Crystal record: Y2Co2Ga (C2/c)

The starting structure is a calculated one from the Open Quantum Materials Database.

The geometry is from r2SCAN (our DFT code, 500 eV cutoff) under symmetry constraints. Single-point runs followed with vdW-DF-cx (VASP). Values from PBEsol (our DFT code) and the machine-learned potential MACE-MPA-0 follow a separate relaxation.

Computing times, on virtual CPUs of a shared AMD EPYC server
Method | k-points | One run
r2SCAN (our DFT code) | 7×7×5 | 3.5 min on 2 CPUs
PBEsol (our DFT code) | 7×7×5 | 76 s on 2 CPUs
vdW-DF-cx (VASP) | 7×7×5 | not given
MS-B86bl (VASP) | 7×7×5 | not given
r2SCAN+rVV10 (our DFT code) | 7×7×5 | 1.7 min on 2 CPUs
MACE-MPA-0 | n/a | under 1 s on 1 CPU
PBEsol+DMFT (w2dynamics) | 8×8×4 | not given
One run is the wall time to compute the 10-atom cell from scratch, at fixed geometry with those k-points, plus any analysis of its bands, orbitals and charges, which differs between methods. DMFT's k-points and times are for primitive cells, which can have fewer atoms, and one run covers its bands and all the iterations of its loop.

r2SCAN tends to overstate a metal's moments. The density of states is a broadened average over interpolated bands, and can be 20% or more from the value at the Fermi level itself. The spins were started parallel, and another order may lie lower.

Property | Method and value
Formation energy (eV/atom) | r2SCAN gives −0.327, PBEsol gives −0.423, MACE-MPA-0 gives −0.410
Spin moment per atom (μB) | r2SCAN gives 0.18, PBEsol gives 0.07, vdW-DF-cx gives 0.10
Volume per atom (Å³) | r2SCAN gives 18.35, PBEsol gives 17.64, MACE-MPA-0 gives 18.44
Bulk modulus (GPa) | r2SCAN gives 90, PBEsol gives 100, MACE-MPA-0 gives 86
Density of states within 0.4 eV of E_F (states/eV per atom) | r2SCAN gives 0.76, PBEsol gives 0.84, vdW-DF-cx gives 0.87
Shear modulus (GPa) | r2SCAN gives 38, PBEsol gives 39, MACE-MPA-0 gives 40

It has no band gap in r2SCAN. OFR2 in the program VASP has no result, as it failed a test of convergence. The hybrid HSE06 in our DFT code has no result, as its relaxation didn't settle in 14 steps. Dynamical mean-field theory (PBEsol+DMFT in w2dynamics; U = 7.3 eV and J = 0.88 eV on Co d) describes the paramagnet at 600 K. Such results depend on U and J. The paramagnet is a Fermi liquid. It has a mass enhancement of 1.3 and no large unscreened d moment.

A sample of this composition has been made, with a cell that fits Immm (Hryn' et al., 1984).

At 0 K, PBEsol finds no imaginary vibration at the zone centre.

Monoclinic, C2/c (No. 15), with a = 9.278 Å, b = 5.375 Å, c = 7.596 Å, β = 104.4°
Co 8f (0.144, 0.351, 0.005)
Ga 4e (0, 0.368, 1/4)
Y 8f (0.146, 0.151, 0.646)